RbLiTa2O6 (Pmm2)

This crystal was modelled from KLiTa2O6 (Pmm2; itself made from KNbO3 by substitution) by replacing K by Rb.

Method
PBE: plane-wave DFT (VASP), gave the structure
SevenNet-0: machine-learned potential, relaxed for itself

Computing times, on virtual CPUs of a shared server
Method | k-points | One run
PBE (VASP) | 7×3×7 | 2.1 min on 1 CPU
SevenNet-0 | n/a | under 1 s on 1 CPU
One run is the wall time to compute the 10-atom cell from scratch, at fixed geometry with those k-points, plus any analysis of its bands, orbitals and charges, which differs between methods.

Properties
Band gap (eV): PBE gives 2.20
Formation energy (eV/atom): PBE gives −2.624, SevenNet-0 gives −2.642
Volume per atom (Å³): PBE gives 13.21, SevenNet-0 gives 13.19
Bulk modulus (GPa): SevenNet-0 gives 136
Harmonic-mean electron mass (m_e): PBE gives 0.485

In PBE the gap is indirect; the valence edge is mainly O p; the conduction edge is mainly Ta d.

Stability
At 0 K, SevenNet-0 finds no imaginary vibration in a supercell of 40 atoms.

Structure
data_RbLiTa2O6
_symmetry_space_group_name_H-M 'Pmm2'
_symmetry_Int_Tables_number 25
_cell_length_a 4.021
_cell_length_b 8.022
_cell_length_c 4.096
_cell_angle_alpha 90
_cell_angle_beta 90
_cell_angle_gamma 90
loop_
_atom_site_label
_atom_site_fract_x
_atom_site_fract_y
_atom_site_fract_z
Li1 0.5 0 0.2159
O1 0 0 0.0777
O2 0.5 0.2359 0.0583
O3 0 0.2476 0.5574
O4 0 0.5 0.0472
Rb1 0.5 0.5 0.5327
Ta1 0 0.2471 0.0127

Li has 4 O at 2.00 to 2.09 Å; Ta has 6 O at 1.87 to 2.23 Å.